Crystal record: Mn3NbS8 (R-3m)

Mn3NbS8 was derived from TaS2 (R-3m) by replacing 25% of the Ta by Nb in an ordered pattern, then replacing Ta by Mn.

How was it computed?
The DFT code relaxed the cell in r2SCAN+D3(BJ), with the DFT code's soft PAW datasets, plane waves to 500 eV, Gaussian smearing of 0.1 eV. A copy was also relaxed with the hybrid HSE06+D3(BJ) and rVV10.

Computing times, on virtual CPUs of a shared AMD EPYC server
Method | k-points | One run
r2SCAN+D3(BJ) | 6×6×6 | 2.1 min on 1 CPU
rVV10 | 6×6×6 | 67 s on 1 CPU
r2SCAN | 6×6×6 | 68 s on 1 CPU
HSE06+D3(BJ) | 6×6×6 | 73 s on 12 CPUs
PBEsol+DMFT (w2dynamics) | 6×6×6 | not given
One run is the wall time to compute the 12-atom cell from scratch, at fixed geometry with those k-points, plus any analysis of its bands, orbitals and charges, which differs between methods. DMFT's k-points and times are for primitive cells, which can have fewer atoms, and one run covers its bands and all the iterations of its loop.

A machine-learned potential finds that this structure, once disturbed, distorts and gains at least 7 meV per atom. r2SCAN+D3(BJ) tends to overstate a metal's moments. The formation energy's elemental references include antiferromagnetic fcc Mn and the S8 molecule. HSE06+D3(BJ): In tests on layered crystals, this functional made a layer's own lattice about 1% too small, and put the layers about 3% too close. HSE06+D3(BJ) tends to make a metal's bands too wide and its moments too large, so a GGA is often nearer to measurement. Bulk Mn3NbS8 was computed with parallel spins. At its relaxed geometry under rVV10, the lower of two antiparallel starts ends within 15 meV per magnetic atom, so the true order is left open. That test may not hold for r2SCAN+D3(BJ), which finds much larger moments.

Where are the atoms?
Trigonal, R-3m (No. 166, hexagonal axes), with a = 6.782 Å, c = 17.349 Å
S 6c (0, 0, 0.2574), 18h (0.1723, 0.3446, 0.0792)
Nb 3a (0, 0, 0)
Mn 9e (0, 1/2, 0)

What does the calculation predict?
Method | Formation energy (eV/atom) | Spin moment per atom (μB) | Volume per atom (Å³) | Bulk modulus (GPa)
r2SCAN+D3(BJ) | −0.942 | 0.82 | 19.20 | 30
HSE06+D3(BJ) | n/a | 0.83 | 18.54 | n/a
rVV10 | −0.785 | 0.67 | 19.03 | 40

It has no band gap in r2SCAN+D3(BJ). It has none in HSE06+D3(BJ) either. Dynamical mean-field theory (PBEsol+DMFT in w2dynamics; U = 6 eV and J = 0.76 eV on Mn d; U = 3 eV and J = 0.48 eV on Nb d; a static U of 3 eV on S p) describes the paramagnet at 600 K. Such results depend on U and J, and some true Mott insulators stay metals. The paramagnet is a metal whose carriers scatter strongly off the large moments of Mn, so no mass enhancement is given. It has unscreened d moments of up to 2.9 μB.

What is known of its stability?
At 0 K, rVV10 finds it unstable, with imaginary vibration at the zone centre (down to 114i cm⁻¹).